Relaxed structures: Pd3In2AlI2

In Pd3In2AlI2, every In atom was replaced by Ga, Y or Bi. Each began in the structure of Pd3In2AlI2, and the atoms and the lattice relaxed within its symmetry.

Pd3Bi2AlI2 (I-4m2), held on the lattice of Pd3In2AlI2, relaxed in PBE+D3(BJ) (VASP):
{"group": "I-4m2", "cell": {"a": 3.884, "c": 23.959}, "sites": [["Al", "2b", 0, 0, 0.5], ["Bi", "4f", 0, 0.5, 0.1044], ["I", "4e", 0, 0, 0.2046], ["Pd", "2a", 0, 0, 0], ["Pd", "4f", 0, 0.5, 0.5771]]}
